Relaxed structures: La2O3

In La2O3, every O atom was replaced by S or Se. Each began in the structure of La2O3, and the atoms and the lattice relaxed within its symmetry.

La2S3 (P-3m1), relaxed in PBEsol (Quantum ESPRESSO):
{"group": "P-3m1", "cell": {"a": 4.622, "c": 6.916}, "sites": [["La", "2d", "1/3", "2/3", 0.2373], ["S", "1a", 0, 0, 0], ["S", "2d", "1/3", "2/3", 0.6508]]}

La2S3 (P-3m1), relaxed in PBE (SIESTA):
{"group": "P-3m1", "cell": {"a": 4.7, "c": 7.04}, "sites": [["La", "2d", "1/3", "2/3", 0.2372], ["S", "1a", 0, 0, 0], ["S", "2d", "1/3", "2/3", 0.6524]]}

La2Se3 (P-3m1), relaxed in PBEsol (Quantum ESPRESSO):
{"group": "P-3m1", "cell": {"a": 4.821, "c": 7.172}, "sites": [["La", "2d", "1/3", "2/3", 0.2342], ["Se", "1a", 0, 0, 0], ["Se", "2d", "1/3", "2/3", 0.6519]]}

La2Se3 (P-3m1), relaxed in PBE (SIESTA):
{"group": "P-3m1", "cell": {"a": 4.911, "c": 7.309}, "sites": [["La", "2d", "1/3", "2/3", 0.2346], ["Se", "1a", 0, 0, 0], ["Se", "2d", "1/3", "2/3", 0.6542]]}
